Relaxed structures: Ge5Si4C3

In Ge5Si4C3, every Ge atom was replaced by Sn or Pb. Each began in the structure of Ge5Si4C3, and the atoms and the lattice relaxed within its symmetry.

Sn5Si4C3 (Pm), relaxed in PBEsol (VASP) (doubtful: the result may have an error that comes from the set-up or the analysis):
{"group": "Pm", "cell": {"a": 6.849, "b": 3.776, "c": 9.312, "beta": 90.89}, "sites": [["C", "1a", 0.3829, 0, 0.5971], ["C", "1a", 0.5891, 0, 0.6486], ["C", "1b", 0.1902, 0.5, 0.906], ["Si", "1a", 0.0362, 0, 0.2716], ["Si", "1a", 0.3398, 0, 0.3938], ["Si", "1b", 0.4415, 0.5, 0.983], ["Si", "1b", 0.8544, 0.5, 0.3204], ["Sn", "1a", 0.0477, 0, 0.9839], ["Sn", "1a", 0.6504, 0, 0.8836], ["Sn", "1b", 0.1983, 0.5, 0.6681], ["Sn", "1b", 0.4956, 0.5, 0.2533], ["Sn", "1b", 0.7739, 0.5, 0.5905]]}

Sn5Si4C3 (Pm), held on the lattice of Ge5Si4C3, relaxed in r2SCAN (VASP) (doubtful: the result may have an error that comes from the set-up or the analysis):
{"group": "Pm", "cell": {"a": 6.259, "b": 3.568, "c": 8.769, "beta": 90.03}, "sites": [["C", "1a", 0.375, 0, 0.6103], ["C", "1a", 0.6105, 0, 0.6483], ["C", "1b", 0.1802, 0.5, 0.9066], ["Si", "1a", 0.0409, 0, 0.2764], ["Si", "1a", 0.3418, 0, 0.405], ["Si", "1b", 0.4452, 0.5, 0.9775], ["Si", "1b", 0.8446, 0.5, 0.3005], ["Sn", "1a", 0.0528, 0, 0.9961], ["Sn", "1a", 0.6663, 0, 0.8873], ["Sn", "1b", 0.1905, 0.5, 0.6694], ["Sn", "1b", 0.4728, 0.5, 0.2474], ["Sn", "1b", 0.7794, 0.5, 0.5751]]}

Sn5Si4C3 (Pm), held on the lattice of Ge5Si4C3, relaxed in PBEsol (VASP) (doubtful: the result may have an error that comes from the set-up or the analysis):
{"group": "Pm", "cell": {"a": 6.275, "b": 3.533, "c": 8.762, "beta": 90.09}, "sites": [["C", "1a", 0.3792, 0, 0.6177], ["C", "1a", 0.6132, 0, 0.6487], ["C", "1b", 0.1858, 0.5, 0.9063], ["Si", "1a", 0.0337, 0, 0.288], ["Si", "1a", 0.3383, 0, 0.4134], ["Si", "1b", 0.4539, 0.5, 0.9726], ["Si", "1b", 0.8288, 0.5, 0.2834], ["Sn", "1a", 0.0673, 0, 0.0059], ["Sn", "1a", 0.6859, 0, 0.8857], ["Sn", "1b", 0.1859, 0.5, 0.6694], ["Sn", "1b", 0.4506, 0.5, 0.2447], ["Sn", "1b", 0.7774, 0.5, 0.5642]]}
